Relaxed structures from a DFT study of interstitial Cu in ZnSe (F-43m)

They can include metastable forms and reference structures, such as a clean host or a free molecule. Learned potentials proposed many of the starting structures, and made any amorphous part.

A periodic cell (CuSe27Zn27, charge -1), relaxed in DD-RSH-CAM:
55
Lattice="-8.4998 0 8.4998 0 8.4998 8.4998 -8.4998 8.4998 0" pbc="T T T"
Zn -5.704 5.703 0.051
Zn -2.784 0.092 2.79
Zn -8.423 5.711 2.77
Se -4.237 4.229 4.242
Se -7.059 7.094 4.244
Se -9.876 9.919 4.261
Zn -5.658 0.061 5.656
Zn -5.652 5.662 5.654
Zn -0.055 5.697 5.697
Zn -8.54 8.427 5.68
Zn -11.322 11.329 5.677
Zn -5.792 11.107 5.778
Se -7.07 4.233 7.063
Se -9.954 7.004 7.084
Se -4.238 7.099 7.056
Se -12.703 9.872 7.083
Se -9.883 12.718 7.086
Se -7.193 9.789 7.212
Zn -5.639 2.805 8.431
Zn -2.76 5.715 8.411
Zn -8.481 0.044 8.475
Zn -11.303 2.826 8.489
Zn -8.469 5.659 8.494
Zn -11.233 8.529 8.548
Zn -5.672 8.414 8.553
Zn -8.613 11.253 8.615
Se -12.625 12.696 9.665
Se -9.911 4.246 9.912
Se -12.73 7.089 9.907
Se -15.552 9.93 9.905
Se -4.254 9.921 9.878
Se -7.087 12.722 9.89
Se -9.889 15.622 9.889
Se -7.045 6.981 9.988
Se -10.037 9.967 10.057
Zn -8.528 8.515 11.233
Zn -13.937 14.058 11.235
Zn -8.495 2.825 11.306
Zn -11.334 5.675 11.333
Zn -14.138 8.497 11.321
Zn -5.671 11.333 11.321
Zn -12.004 12.091 11.983
Se -9.906 7.088 12.727
Se -7.08 9.881 12.703
Se -9.705 12.729 12.656
Se -12.71 15.758 12.728
Se -12.799 9.856 12.792
Se -15.716 12.712 12.837
Cu -13.446 13.276 13.458
Zn -11.229 14.108 13.993
Zn -11.322 8.501 14.127
Zn -8.445 11.313 14.126
Se -9.908 9.933 15.546
Se -15.574 15.606 15.57
Se -12.829 12.724 15.71

A periodic cell (CuSe27Zn27, net moment 1 μB), relaxed in DD-RSH-CAM:
55
Lattice="-8.4998 0 8.4998 0 8.4998 8.4998 -8.4998 8.4998 0" pbc="T T T"
Zn -0.067 0.06 0.072
Zn -2.796 2.798 0.065
Zn -5.686 5.684 0.055
Zn -2.787 0.058 2.794
Zn -0.062 2.794 2.798
Zn -8.514 5.689 2.845
Zn -5.689 8.512 2.847
Zn -5.682 2.85 2.859
Zn -2.855 5.685 2.858
Se -4.264 4.261 4.267
Se -7.095 7.09 4.264
Se -9.93 9.935 4.276
Zn -5.68 0 5.68
Zn -8.502 2.85 5.677
Zn -2.856 2.85 5.684
Zn -11.304 5.683 5.672
Zn -5.679 5.684 5.68
Zn -0.048 5.683 5.685
Zn -8.513 8.511 5.67
Zn -2.847 8.512 5.687
Zn -5.682 11.287 5.678
Se -7.093 4.261 7.094
Se -9.923 7.098 7.102
Se -4.261 7.092 7.096
Se -12.767 9.919 7.09
Se -7.107 9.912 7.108
Se -9.937 12.752 7.103
Zn -5.675 2.851 8.502
Zn -8.502 5.685 8.503
Zn -2.847 5.686 8.514
Zn -11.35 8.52 8.508
Zn -5.672 8.511 8.512
Zn -8.518 11.348 8.517
Se -9.929 4.283 9.93
Se -12.756 7.099 9.937
Se -7.1 7.099 9.925
Se -15.582 9.936 9.929
Se -9.928 9.92 9.93
Se -4.273 9.934 9.931
Se -7.101 12.75 9.941
Se -12.758 12.751 9.923
Se -9.93 15.584 9.929
Zn -5.676 5.683 11.312
Zn -11.342 11.348 11.34
Zn -8.508 8.52 11.351
Se -15.629 12.712 12.729
Se -12.707 15.617 12.711
Se -9.933 7.099 12.761
Se -12.752 9.914 12.752
Se -7.089 9.919 12.77
Se -9.918 12.749 12.757
Cu -14.179 14.166 14.18
Se -9.929 9.935 15.587
Se -12.729 12.716 15.629
Se -15.648 15.617 15.653

A periodic cell (CuSe27Zn27, charge +1), relaxed in HSE06:
55
Lattice="-8.4998 0 8.4998 0 8.4998 8.4998 -8.4998 8.4998 0" pbc="T T T"
Zn -0.075 0.071 0.072
Zn -2.783 2.782 0.075
Zn -5.678 5.684 0.083
Zn -2.786 0.072 2.787
Zn -0.075 2.784 2.784
Zn -5.681 2.859 2.857
Zn -8.499 5.676 2.859
Zn -2.857 5.683 2.861
Zn -5.676 8.501 2.86
Se -4.26 4.256 4.266
Se -7.09 7.086 4.267
Se -9.927 9.919 4.283
Zn -5.677 0.087 5.681
Zn -8.501 2.859 5.675
Zn -2.853 2.86 5.683
Zn -11.28 5.682 5.678
Zn -5.679 5.675 5.679
Zn -0.082 5.69 5.686
Zn -8.498 8.499 5.682
Zn -2.861 8.5 5.677
Zn -5.684 11.286 5.678
Se -7.093 4.256 7.096
Se -9.923 7.099 7.107
Se -4.266 7.085 7.093
Se -12.749 9.933 7.108
Se -7.103 9.92 7.104
Se -9.931 12.751 7.106
Zn -5.677 2.858 8.504
Zn -8.5 5.682 8.499
Zn -2.858 5.68 8.501
Zn -11.338 8.521 8.52
Zn -5.682 8.501 8.497
Zn -8.517 11.344 8.518
Se -9.928 4.275 9.931
Se -12.749 7.1 9.939
Se -7.106 7.101 9.923
Se -15.579 9.918 9.93
Se -9.929 9.929 9.932
Se -4.281 9.92 9.931
Se -7.101 12.748 9.935
Se -12.754 12.753 9.924
Se -9.927 15.569 9.933
Zn -5.684 5.683 11.28
Zn -8.519 8.522 11.339
Zn -11.346 11.345 11.341
Se -15.626 12.741 12.742
Se -12.75 15.609 12.749
Se -9.934 7.101 12.753
Se -12.755 9.918 12.759
Se -7.104 9.93 12.753
Se -9.925 12.748 12.755
Cu -14.177 14.145 14.182
Se -9.928 9.921 15.576
Se -12.736 12.734 15.624
Se -15.606 15.61 15.613

A periodic cell (CuSe27Zn27, atomic moments summing to 0.6 μB), relaxed in HSE06:
55
Lattice="-8.4998 0 8.4998 0 8.4998 8.4998 -8.4998 8.4998 0" pbc="T T T"
Zn -2.807 2.808 0.001
Zn -5.672 5.677 0.004
Zn -2.802 0.012 2.805
Zn -5.666 2.842 2.842
Zn -8.454 5.685 2.819
Zn -2.84 5.674 2.841
Zn -5.671 8.475 2.833
Zn -8.5 11.307 2.809
Se -9.919 9.918 4.249
Se -4.251 4.25 4.256
Se -7.087 7.089 4.267
Zn -5.666 0.008 5.667
Zn -8.469 2.83 5.671
Zn -2.841 2.841 5.669
Zn -11.199 5.717 5.7
Zn -5.669 5.675 5.671
Zn -8.52 8.501 5.664
Zn -2.833 8.479 5.671
Zn -5.757 11.172 5.754
Se -7.089 4.26 7.091
Se -4.263 7.09 7.09
Se -12.751 9.907 7.077
Se -9.91 12.749 7.07
Se -9.908 7.134 7.156
Se -7.174 9.874 7.182
Zn -8.493 0.008 8.494
Zn -5.673 2.827 8.466
Zn -8.505 5.66 8.514
Zn -2.813 5.687 8.454
Zn -5.66 8.498 8.524
Zn -11.345 8.569 8.567
Zn -8.578 11.357 8.579
Se -12.762 12.777 9.81
Se -9.922 4.238 9.926
Se -12.752 7.074 9.917
Se -7.143 7.128 9.921
Se -15.564 9.903 9.91
Se -4.243 9.918 9.923
Se -7.068 12.748 9.914
Se -9.898 15.573 9.903
Se -10.017 10.008 10.023
Zn -5.685 5.704 11.207
Zn -8.563 8.565 11.346
Zn -11.512 11.525 11.508
Se -12.735 15.614 12.746
Se -9.916 7.075 12.755
Se -12.793 9.844 12.792
Se -7.074 9.91 12.753
Se -15.614 12.727 12.763
Se -9.818 12.782 12.768
Cu -13.109 13.057 13.124
Zn -8.503 5.676 14.171
Se -9.907 9.904 15.567
Se -12.758 12.73 15.617
Se -15.579 15.581 15.581

A periodic cell (CuSe27Zn27, atomic moments summing to 0.6 μB), relaxed in HSE06:
55
Lattice="-8.4998 0 8.4998 0 8.4998 8.4998 -8.4998 8.4998 0" pbc="T T T"
Zn -5.687 5.684 0.045
Zn -0.068 0.062 0.073
Zn -2.793 2.795 0.068
Zn -2.786 0.061 2.792
Zn -0.065 2.792 2.795
Zn -8.515 5.689 2.845
Zn -5.687 8.512 2.846
Zn -5.683 2.85 2.858
Zn -2.855 5.688 2.858
Se -4.264 4.261 4.267
Se -7.095 7.09 4.264
Se -9.93 9.934 4.276
Zn -8.502 2.85 5.676
Zn -2.855 2.851 5.685
Zn -11.314 5.683 5.671
Zn -5.679 5.685 5.68
Zn -0.038 5.682 5.686
Zn -8.513 8.512 5.672
Zn -2.847 8.512 5.685
Zn -5.682 11.299 5.678
Se -7.093 4.261 7.094
Se -9.926 7.095 7.099
Se -4.261 7.091 7.097
Se -12.768 9.916 7.09
Se -7.104 9.915 7.105
Se -9.934 12.753 7.101
Zn -5.674 2.851 8.502
Zn -8.502 5.688 8.503
Zn -2.846 5.686 8.514
Zn -11.35 8.52 8.508
Zn -5.674 8.511 8.512
Zn -8.517 11.35 8.516
Se -9.928 4.283 9.93
Se -12.759 7.095 9.934
Se -7.097 7.095 9.93
Se -15.582 9.935 9.929
Se -9.928 9.92 9.93
Se -4.274 9.932 9.931
Se -12.759 12.752 9.925
Se -7.099 12.751 9.938
Se -9.93 15.585 9.929
Zn -5.674 5.682 11.321
Zn -11.343 11.35 11.342
Zn -8.508 8.52 11.351
Se -15.63 12.712 12.728
Se -12.708 15.619 12.712
Se -9.929 7.096 12.764
Se -12.755 9.916 12.755
Se -7.088 9.916 12.772
Se -9.921 12.751 12.759
Cu -14.179 14.166 14.18
Zn -14.179 16.994 14.181
Se -9.929 9.933 15.586
Se -12.728 12.715 15.631
Se -15.647 15.618 15.652

A periodic cell (CuSe27Zn27, charge -1), relaxed in HSE06:
55
Lattice="-8.4998 0 8.4998 0 8.4998 8.4998 -8.4998 8.4998 0" pbc="T T T"
Zn -5.71 5.707 0.057
Zn -2.783 0.093 2.789
Zn -8.427 5.71 2.774
Se -4.237 4.228 4.243
Se -7.061 7.091 4.244
Se -9.876 9.919 4.259
Zn -5.658 0.064 5.656
Zn -5.652 5.663 5.654
Zn -0.06 5.701 5.703
Zn -8.538 8.429 5.678
Zn -11.322 11.33 5.676
Zn -5.79 11.102 5.774
Se -7.067 4.231 7.061
Se -9.948 7.001 7.077
Se -4.238 7.095 7.058
Se -12.706 9.877 7.082
Se -9.889 12.721 7.088
Se -7.185 9.79 7.203
Zn -5.638 2.809 8.434
Zn -2.765 5.713 8.415
Zn -8.482 0.045 8.475
Zn -11.306 2.827 8.484
Zn -8.468 5.658 8.492
Zn -5.67 8.417 8.549
Zn -11.238 8.52 8.537
Zn -8.601 11.258 8.603
Se -12.634 12.705 9.675
Se -9.911 4.242 9.912
Se -12.735 7.088 9.912
Se -15.551 9.928 9.904
Se -4.252 9.92 9.879
Se -7.089 12.725 9.895
Se -9.887 15.619 9.888
Se -7.038 6.978 9.981
Se -10.003 9.937 10.022
Zn -8.517 8.506 11.238
Zn -13.937 14.063 11.244
Zn -8.49 2.826 11.309
Zn -11.335 5.676 11.333
Zn -14.141 8.497 11.326
Zn -5.671 11.335 11.321
Zn -12.006 12.095 11.984
Se -9.91 7.087 12.731
Se -7.078 9.886 12.707
Se -9.714 12.738 12.663
Se -12.711 15.763 12.73
Se -12.799 9.855 12.793
Se -15.72 12.716 12.855
Cu -13.436 13.259 13.451
Zn -11.236 14.113 13.992
Zn -11.327 8.502 14.13
Zn -8.448 11.319 14.125
Se -9.907 9.932 15.546
Se -15.575 15.607 15.572
Se -12.846 12.728 15.715

A periodic cell (CuSe27Zn27, charge +1), relaxed in DD-RSH-CAM:
55
Lattice="-8.4998 0 8.4998 0 8.4998 8.4998 -8.4998 8.4998 0" pbc="T T T"
Zn -2.834 2.829 0.016
Zn -5.686 5.688 0.041
Zn -0.146 0.017 0.15
Zn -2.832 0.027 2.828
Zn -5.673 2.847 2.842
Zn -0.024 2.83 2.822
Zn -8.482 5.674 2.848
Zn -5.667 8.496 2.833
Zn -2.838 5.674 2.854
Se -4.257 4.255 4.267
Se -7.093 7.107 4.268
Se -9.927 9.926 4.264
Zn -5.673 0.027 5.675
Zn -8.508 2.848 5.667
Zn -2.835 2.835 5.672
Zn -11.314 5.677 5.67
Zn -5.669 5.676 5.665
Zn -0.034 5.678 5.679
Zn -8.511 8.507 5.675
Zn -5.67 11.316 5.677
Se -7.088 4.256 7.09
Se -9.929 7.093 7.103
Se -4.257 7.097 7.091
Se -12.764 9.929 7.098
Se -7.09 9.927 7.096
Se -9.929 12.763 7.098
Zn -5.676 2.84 8.51
Zn -8.491 5.668 8.501
Zn -2.844 5.676 8.5
Zn -11.336 8.516 8.502
Zn -5.665 8.502 8.502
Zn -8.509 11.336 8.494
Se -9.932 4.272 9.926
Se -12.744 7.094 9.925
Se -7.094 7.101 9.935
Se -15.603 9.919 9.94
Se -9.928 9.936 9.923
Se -4.269 9.93 9.931
Se -12.758 12.754 9.935
Se -7.101 12.753 9.921
Se -9.973 15.541 9.987
Zn -5.666 5.673 11.311
Zn -8.508 8.522 11.332
Zn -11.34 11.33 11.34
Se -9.919 7.106 12.761
Se -12.766 9.927 12.763
Se -7.093 9.929 12.764
Se -15.609 12.756 12.753
Se -9.934 12.762 12.756
Se -12.757 15.606 12.758
Zn -11.336 8.512 14.172
Cu -14.18 14.176 14.179
Se -9.928 9.926 15.606
Se -12.757 12.766 15.618
Se -15.633 15.632 15.632

A periodic cell (CuSe27Zn27, atomic moments summing to 0.6 μB), relaxed in DD-RSH-CAM:
55
Lattice="-8.4998 0 8.4998 0 8.4998 8.4998 -8.4998 8.4998 0" pbc="T T T"
Zn -2.824 2.824 0.01
Zn -5.678 5.674 0.002
Zn -2.826 0.01 2.822
Zn -8.489 5.666 2.826
Zn -5.664 8.491 2.825
Se -4.251 4.238 4.237
Se -7.085 7.085 4.24
Se -9.914 9.909 4.243
Zn -5.67 0.008 5.668
Zn -5.668 5.665 5.657
Zn -0.006 5.674 5.67
Zn -11.177 5.821 5.667
Zn -8.492 8.498 5.658
Zn -11.337 11.329 5.671
Zn -5.68 11.167 5.814
Se -7.095 4.246 7.068
Se -9.869 7.14 7.141
Se -4.26 7.089 7.071
Se -12.751 9.898 7.077
Se -9.922 12.742 7.079
Se -7.185 9.903 7.18
Zn -5.683 2.818 8.479
Zn -8.491 5.662 8.494
Zn -2.829 5.675 8.488
Zn -11.333 8.508 8.515
Zn -5.678 8.498 8.494
Zn -8.502 16.99 8.494
Zn -8.646 11.336 8.642
Se -12.801 12.792 9.801
Se -9.911 4.251 9.905
Se -12.755 7.069 9.9
Se -7.098 7.083 9.921
Se -15.589 9.904 9.906
Se -4.258 9.907 9.901
Se -7.092 12.744 9.902
Se -9.916 15.574 9.911
Se -10.051 9.96 10.048
Zn -8.502 2.835 11.324
Zn -11.338 5.668 11.325
Zn -5.681 5.672 11.307
Zn -8.504 8.51 11.328
Zn -5.671 11.34 11.322
Zn -11.501 11.625 11.487
Se -9.912 7.066 12.737
Se -7.079 9.909 12.736
Se -12.747 15.64 12.747
Se -12.771 9.878 12.769
Se -15.601 12.704 12.803
Se -9.828 12.806 12.786
Cu -13.072 13.064 13.209
Zn -11.323 8.492 14.163
Zn -8.495 11.321 14.16
Se -9.916 9.911 15.574
Se -12.722 12.776 15.626
Se -15.581 15.578 15.569

A periodic cell (CuSe27Zn27, charge -1), relaxed in DD-RSH-CAM:
55
Lattice="-8.4998 0 8.4998 0 8.4998 8.4998 -8.4998 8.4998 0" pbc="T T T"
Zn -2.844 2.842 0.004
Zn -5.671 5.667 0.004
Zn -2.846 0.023 2.825
Zn -0.009 2.841 2.845
Zn -8.492 5.679 2.823
Se -4.256 4.267 4.247
Se -7.086 7.099 4.245
Se -9.921 9.911 4.248
Zn -11.181 5.681 5.522
Zn -5.665 0.016 5.675
Zn -2.842 2.837 5.666
Zn -5.67 5.683 5.676
Zn -8.504 8.489 5.671
Zn -5.69 11.04 5.678
Se -9.858 12.71 7.036
Se -7.098 4.253 7.079
Se -9.929 7.074 7.087
Se -4.238 7.103 7.076
Se -12.747 9.902 7.079
Se -7.171 9.888 7.177
Zn -2.698 5.687 8.348
Zn -8.501 0.01 8.504
Zn -5.667 2.833 8.478
Zn -8.491 5.682 8.506
Zn -11.318 8.512 8.524
Zn -5.667 8.493 8.496
Zn -8.636 11.322 8.654
Se -12.563 12.682 9.629
Se -9.917 4.253 9.909
Se -12.76 7.072 9.902
Se -15.582 9.94 9.92
Se -4.261 9.93 9.904
Se -7.087 12.762 9.917
Se -9.919 15.602 9.907
Se -7 7.011 9.978
Se -10.009 9.919 10.021
Zn -13.861 14.016 11.18
Zn -11.327 5.676 11.322
Zn -14.164 8.486 11.313
Zn -8.507 8.506 11.308
Zn -5.674 11.334 11.335
Zn -11.979 11.991 11.953
Se -12.745 9.776 12.739
Se -7.081 9.902 12.749
Se -9.756 12.727 12.701
Se -9.908 7.081 12.751
Se -15.673 12.717 12.814
Se -12.741 15.71 12.761
Cu -13.383 13.245 13.395
Zn -8.506 5.679 14.168
Zn -11.321 8.491 14.165
Zn -8.497 11.319 14.159
Se -9.928 9.931 15.587
Se -15.587 15.596 15.587
Se -12.792 12.741 15.653

A periodic cell (CuSe27Zn27, atomic moments summing to 0.6 μB), relaxed in DD-RSH-CAM:
55
Lattice="-8.4998 0 8.4998 0 8.4998 8.4998 -8.4998 8.4998 0" pbc="T T T"
Zn -2.826 2.829 0.015
Zn -5.678 5.684 0.018
Zn -0.147 0.007 0.147
Zn -2.831 0.017 2.831
Zn -5.67 2.841 2.841
Zn -0.013 2.828 2.827
Zn -8.499 5.671 2.839
Zn -2.84 5.677 2.843
Zn -5.674 8.506 2.838
Se -4.259 4.264 4.263
Se -7.093 7.095 4.266
Se -9.926 9.936 4.264
Zn -5.679 0.006 5.681
Zn -8.506 2.841 5.674
Zn -2.837 2.843 5.671
Zn -11.322 5.679 5.671
Zn -5.669 5.673 5.672
Zn -0.015 5.681 5.675
Zn -8.505 8.511 5.67
Zn -2.836 8.508 5.672
Zn -5.67 11.322 5.67
Se -7.094 4.265 7.096
Se -9.924 7.098 7.097
Se -4.259 7.097 7.095
Se -12.759 9.927 7.095
Se -7.093 9.93 7.099
Se -9.924 12.76 7.095
Zn -5.673 2.84 8.503
Zn -8.504 5.676 8.504
Zn -2.84 5.67 8.499
Zn -11.339 8.506 8.504
Zn -5.67 8.508 8.505
Zn -8.505 11.343 8.506
Se -9.928 4.276 9.929
Se -12.756 7.097 9.932
Se -7.096 7.1 9.929
Se -15.6 9.929 9.934
Se -9.927 9.928 9.928
Se -4.264 9.937 9.926
Se -12.764 12.754 9.93
Se -7.091 12.759 9.929
Se -9.982 15.548 9.982
Zn -5.67 5.679 11.322
Zn -8.505 8.509 11.341
Zn -11.338 11.339 11.34
Se -15.618 12.736 12.738
Se -12.731 15.62 12.734
Se -9.927 7.098 12.76
Se -12.758 9.926 12.761
Se -7.093 9.928 12.765
Se -9.928 12.756 12.767
Cu -14.18 14.185 14.178
Se -9.934 9.931 15.603
Se -12.738 12.739 15.622
Se -15.672 15.647 15.675
